Hexagonal Ti4CdC3 from first principles

Ti4CdC3 was modelled from Ti4GaC3 (P63/mmc) by replacing Ga by Cd.

Structure relaxed by r2SCAN in the program VASP. Relaxed separately: PBEsol (VASP) and the machine-learned potential PET-OMAD-S.

Computing times, on virtual CPUs of a shared AMD EPYC server
Method | k-points | One run
r2SCAN (VASP) | 13×13×2 | 4.1 min on 8 CPUs
PBEsol (VASP) | 13×13×2 | 2.9 min on 6 CPUs
PET-OMAD-S | n/a | under 1 s on 1 CPU
One run is the wall time to compute the 16-atom cell from scratch, at fixed geometry with those k-points, plus any analysis of its bands, orbitals and charges, which differs between methods.

The formation energy's elemental references include diamond-cubic C. The density of states is a broadened average over interpolated bands, and can be 20% or more from the value at the Fermi level itself.

The crystal is hexagonal (P63/mmc). Its primitive cell in fractional coordinates:
a, b, c = 3.094, 3.094, 24.287 Å; α, β, γ = 90°, 90°, 120°
C 0 0 0
C 0 0 0.5
C 0.3333 0.6667 0.6051
C 0.6667 0.3333 0.3949
C 0.6667 0.3333 0.1051
C 0.3333 0.6667 0.8949
Ti 0 0 0.148
Ti 0 0 0.852
Ti 0 0 0.648
Ti 0 0 0.352
Ti 0.3333 0.6667 0.0493
Ti 0.6667 0.3333 0.9507
Ti 0.6667 0.3333 0.5493
Ti 0.3333 0.6667 0.4507
Cd 0.3333 0.6667 0.25
Cd 0.6667 0.3333 0.75

At 0 K, PET-OMAD-S finds no imaginary vibration in a supercell of 64 atoms.

Formation energy (eV/atom): r2SCAN gives −0.881, PBEsol gives −0.787, PET-OMAD-S gives −0.789
Volume per atom (Å³): r2SCAN gives 12.58, PBEsol gives 12.26, PET-OMAD-S gives 12.26
Bulk modulus (GPa): PET-OMAD-S gives 145
Density of states within 0.4 eV of E_F (states/eV per atom): r2SCAN gives 0.34, PBEsol gives 0.40

It has no band gap in r2SCAN, and the states at the Fermi level are mainly Ti d.